Relaxed structures: Ga3PAs2

Hydrostatic pressure was applied to Ga3PAs2. The atoms and the lattice relaxed at each pressure.

Ga3PAs2 (P3m1), at 2 GPa, relaxed in PBE (VASP):
{"group": "P3m1", "cell": {"a": 3.955, "c": 19.574}, "sites": [["As", "1a", 0, 0, 0.2042], ["As", "1a", 0, 0, 0.5438], ["As", "1c", "2/3", "1/3", 0.3739], ["As", "1c", "2/3", "1/3", 0.7136], ["Ga", "1a", 0, 0, 0.33], ["Ga", "1a", 0, 0, 0.6698], ["Ga", "1a", 0, 0, 0], ["Ga", "1c", "2/3", "1/3", 0.16], ["Ga", "1c", "2/3", "1/3", 0.4999], ["Ga", "1c", "2/3", "1/3", 0.8398], ["P", "1a", 0, 0, 0.8783], ["P", "1c", "2/3", "1/3", 0.0387]]}

Ga3PAs2 (P3m1), at 4 GPa, relaxed in PBE (VASP):
{"group": "P3m1", "cell": {"a": 3.921, "c": 19.417}, "sites": [["As", "1a", 0, 0, 0.2042], ["As", "1a", 0, 0, 0.5438], ["As", "1c", "2/3", "1/3", 0.374], ["As", "1c", "2/3", "1/3", 0.7137], ["Ga", "1a", 0, 0, 0.33], ["Ga", "1a", 0, 0, 0.6697], ["Ga", "1a", 0, 0, 0.9999], ["Ga", "1c", "2/3", "1/3", 0.16], ["Ga", "1c", "2/3", "1/3", 0.4999], ["Ga", "1c", "2/3", "1/3", 0.8398], ["P", "1a", 0, 0, 0.8783], ["P", "1c", "2/3", "1/3", 0.0387]]}

Ga3PAs2 (P3m1), at 6 GPa, relaxed in PBE (VASP):
{"group": "P3m1", "cell": {"a": 3.89, "c": 19.279}, "sites": [["As", "1a", 0, 0, 0.2043], ["As", "1a", 0, 0, 0.5439], ["As", "1c", "2/3", "1/3", 0.374], ["As", "1c", "2/3", "1/3", 0.7138], ["Ga", "1a", 0, 0, 0.33], ["Ga", "1a", 0, 0, 0.6697], ["Ga", "1a", 0, 0, 0.9999], ["Ga", "1c", "2/3", "1/3", 0.1599], ["Ga", "1c", "2/3", "1/3", 0.4998], ["Ga", "1c", "2/3", "1/3", 0.8399], ["P", "1a", 0, 0, 0.8782], ["P", "1c", "2/3", "1/3", 0.0386]]}
